Orthorhombic Mo3WSi4Ge4 from first principles

This crystal was built from MoSi2 (I4/mmm) by making a 1 + 1 superlattice of Si and Ge (110) planes, then replacing 25% of the Mo by W in an ordered pattern.

Method
r2SCAN: meta-GGA DFT (VASP), gave the structure
PBEsol: plane-wave DFT (VASP), relaxed for itself
PET-OMat-S: machine-learned potential, relaxed for itself

Computing times, on virtual CPUs of a shared Intel Xeon server
Method | k-points | One run
r2SCAN (VASP) | 7×7×7 | not given
r2SCAN (GPAW) | 7×7×7 | 4.2 min on 8 CPUs
PBEsol (VASP) | 7×7×7 | not given
PET-OMat-S | n/a | under 1 s on 1 CPU
One run is the wall time to compute the 12-atom cell from scratch, at fixed geometry with those k-points, plus any analysis of its bands, orbitals and charges, which differs between methods.

The density of states is a broadened average over interpolated bands, and can be 20% or more from the value at the Fermi level itself.

Structure
The crystal is orthorhombic (Immm). Its primitive cell in extended XYZ format, in Å:
12
Lattice="-2.3104 4.0043 0 2.3112 4.0021 4.6146 2.3112 4.0021 -4.6146" pbc="T T T"
Ge 0.012 5.344 0
Ge 2.318 9.343 0
Ge -0.006 2.665 0
Ge 2.3 6.665 0
Si 1.2 3.361 2.307
Si 1.2 3.361 -2.307
Si 1.112 8.648 -2.307
Si 1.112 8.648 2.307
W 0 0 0
Mo 2.311 4.002 0
Mo 1.156 6.004 -2.306
Mo 1.156 6.004 2.306

Properties
Property | r2SCAN | PBEsol | PET-OMat-S
Formation energy (eV/atom) | −0.206 | −0.348 | −0.227
Volume per atom (Å³) | 14.23 | 14.10 | 14.47
Bulk modulus (GPa) | n/a | n/a | 179
Density of states within 0.4 eV of E_F (states/eV per atom) | 0.14 | 0.19 | n/a

It has no band gap in r2SCAN, and the states at the Fermi level are mainly Mo d.

Stability
At 0 K, PET-OMat-S finds no imaginary vibration in a supercell of 24 atoms.